Relaxed structures: ZrBi

Films of ZrBi with (001) faces were cut to different thicknesses. Each has the bulk's composition, and bare surfaces. The in-plane lattice was held at the bulk's, and all atoms relaxed.

ZrBi (P4/nmm), relaxed in SG4 (VASP):
{"group": "P4/nmm", "origin": 2, "cell": {"a": 3.954, "c": 6.267}, "sites": [["Bi", "2c", 0.25, 0.25, 0.3305], ["Zr", "2c", 0.25, 0.25, 0.8498]]}

The (001) surface of ZrBi (P4/nmm), 6.3 Å film, relaxed in r2SCAN (VASP):
4
Lattice="4.0019 0 0 0 4.0019 0 0 0 17.1108" pbc="T T F"
Bi 2.001 0 6.466
Zr 0 2.001 7.587
Zr 2.001 0 9.523
Bi 0 2.001 10.644

The (001) surface of ZrBi (P4/nmm), 6.3 Å film, relaxed in PBEsol (GPAW):
4
Lattice="3.9596 0 0 0 3.9596 0 0 0 17.1108" pbc="T T F"
Bi 1.98 0 6.463
Zr 0 1.98 7.619
Zr 1.98 0 9.492
Bi 0 1.98 10.648

The (001) surface of ZrBi (P4/nmm), 6.3 Å film, relaxed in SG4 (VASP):
4
Lattice="3.9543 0 0 0 3.9543 0 0 0 17.1108" pbc="T T F"
Bi 1.977 0 6.445
Zr 0 1.977 7.627
Zr 1.977 0 9.484
Bi 0 1.977 10.666

The (001) surface of ZrBi (P4/nmm), 12.6 Å film, relaxed in r2SCAN (VASP):
8
Lattice="4.0019 0 0 0 4.0019 0 0 0 23.3859" pbc="T T F"
Bi 2.001 0 6.412
Zr 0 2.001 7.519
Zr 2.001 0 9.481
Bi 0 2.001 10.542
Bi 2.001 0 12.843
Zr 0 2.001 13.905
Zr 2.001 0 15.867
Bi 0 2.001 16.974

The (001) surface of ZrBi (P4/nmm), 12.6 Å film, relaxed in PBEsol (GPAW):
8
Lattice="3.9596 0 0 0 3.9596 0 0 0 23.3859" pbc="T T F"
Bi 1.98 0 6.488
Zr 0 1.98 7.642
Zr 1.98 0 9.524
Bi 0 1.98 10.628
Bi 1.98 0 12.758
Zr 0 1.98 13.862
Zr 1.98 0 15.744
Bi 0 1.98 16.898

The (001) surface of ZrBi (P4/nmm), 12.6 Å film, relaxed in SG4 (VASP):
8
Lattice="3.9543 0 0 0 3.9543 0 0 0 23.3859" pbc="T T F"
Bi 1.977 0 6.456
Zr 0 1.977 7.649
Zr 1.977 0 9.504
Bi 0 1.977 10.646
Bi 1.977 0 12.74
Zr 0 1.977 13.882
Zr 1.977 0 15.737
Bi 0 1.977 16.93

The (001) surface of ZrBi (P4/nmm), 18.8 Å film, relaxed in r2SCAN (VASP):
12
Lattice="4.0019 0 0 0 4.0019 0 0 0 29.661" pbc="T T F"
Bi 2.001 0 6.312
Zr 0 2.001 7.426
Zr 2.001 0 9.379
Bi 0 2.001 10.452
Bi 2.001 0 12.795
Zr 0 2.001 13.822
Zr 2.001 0 15.839
Bi 0 2.001 16.866
Bi 2.001 0 19.209
Zr 0 2.001 20.282
Zr 2.001 0 22.235
Bi 0 2.001 23.349

The (001) surface of ZrBi (P4/nmm), 18.8 Å film, relaxed in PBEsol (GPAW):
12
Lattice="3.9596 0 0 0 3.9596 0 0 0 29.661" pbc="T T F"
Bi 1.98 0 6.494
Zr 0 1.98 7.649
Zr 1.98 0 9.529
Bi 0 1.98 10.634
Bi 1.98 0 12.784
Zr 0 1.98 13.873
Zr 1.98 0 15.788
Bi 0 1.98 16.877
Bi 1.98 0 19.027
Zr 0 1.98 20.132
Zr 1.98 0 22.012
Bi 0 1.98 23.167

The (001) surface of ZrBi (P4/nmm), 18.8 Å film, relaxed in SG4 (VASP):
12
Lattice="3.9543 0 0 0 3.9543 0 0 0 29.661" pbc="T T F"
Bi 1.977 0 6.456
Zr 0 1.977 7.652
Zr 1.977 0 9.503
Bi 0 1.977 10.648
Bi 1.977 0 12.758
Zr 0 1.977 13.888
Zr 1.977 0 15.773
Bi 0 1.977 16.903
Bi 1.977 0 19.013
Zr 0 1.977 20.158
Zr 1.977 0 22.009
Bi 0 1.977 23.205
